Crystal record: Fe2IrB2 (Pnnm)

The starting structure is that of Cr2IrB2 (Pnnm), with Cr replaced by Fe.

VASP relaxed the atoms and the lattice in PBE, with PBE PAW potentials (B, Fe_pv, Ir), a 520 eV cutoff, Gaussian smearing of 0.1 eV and 4×3×9 k-points along the computed cell's own vectors. The spins are collinear and spin–orbit coupling is left out, so no moment has an orbital part. An atom's moment is the part within a sphere round it, so the atoms' moments needn't add up to the cell's. In a test, such moments on V to Ni lay typically 0.2 to 0.4 μB from measured ordered moments. In a test, a search of spin orders like the one below ended with antiparallel spins for three in four known antiferromagnets, and with parallel ones for seven in eight ferromagnets.

Computing times, on virtual CPUs of a shared Intel Xeon server
Method | k-points | Work | Runs | Total CPU time
PBE (VASP) | 4×3×9 | 1 cell of 20 atoms, relaxed | 4 | 1.9 h
A total includes any relaxation, mostly from another method's geometry, and further runs for band edges, spin states, other properties or references, whose cells and meshes can differ.

The PBE formation energy is against the pure elements, each relaxed by the same method, and has no fitted corrections. In a test on known compounds, such values lay typically 0.05 eV per atom from measured enthalpies, and over 0.18 in one case of ten. It doesn't show whether the crystal is stable against other compounds.

The crystal is orthorhombic (Pnnm). Its 20-atom cell in JSON:
{"lattice_angstrom": [[7.1655, 0.0, 0.0], [0.0, 9.3586, 0.0], [0.0, 0.0, 2.8693]], "species": ["B", "B", "B", "B", "B", "B", "B", "B", "Fe", "Fe", "Fe", "Fe", "Fe", "Fe", "Fe", "Fe", "Ir", "Ir", "Ir", "Ir"], "fractional": [[0.1206, 0.4647, 0.5], [0.8794, 0.5353, 0.5], [0.3794, 0.9647, 0.0], [0.6206, 0.0353, 0.0], [0.1309, 0.2696, 0.5], [0.8691, 0.7304, 0.5], [0.3691, 0.7696, 0.0], [0.6309, 0.2304, 0.0], [0.8164, 0.1433, 0.5], [0.1836, 0.8567, 0.5], [0.6836, 0.6433, 0.0], [0.3164, 0.3567, 0.0], [0.5518, 0.8623, 0.5], [0.4482, 0.1377, 0.5], [0.9482, 0.3623, 0.0], [0.0518, 0.6377, 0.0], [0.6321, 0.3987, 0.5], [0.3679, 0.6013, 0.5], [0.8679, 0.8987, 0.0], [0.1321, 0.1013, 0.0]]}

Spin moments in μB, in the same order of atoms:
PBE: −0.05 −0.05 −0.05 −0.05 −0.06 −0.06 −0.06 −0.06 2.21 2.21 2.21 2.21 1.63 1.63 1.63 1.63 0.23 0.23 0.23 0.23

Net spin moment of the 20-atom cell: PBE gives 15.64 μB
Formation energy: PBE gives −0.293 eV/atom
Volume: PBE gives 9.62 Å³ per atom

In PBE the state given has parallel spins, and no gap or one of under 0.1 eV. Its spins started with sizes of 3 μB on Fe. The crystal was first relaxed from a start with parallel spins, and two other patterns of signs were then tried at that geometry. The first state is the one given. The nearest other had antiparallel spins that cancel, and lay 66 meV per atom of Fe above it. An order that wasn't tried may lie lower. The relaxation kept the symmetry of the atoms and their starting spins. Any distortions of under 0.02 Å were then averaged out.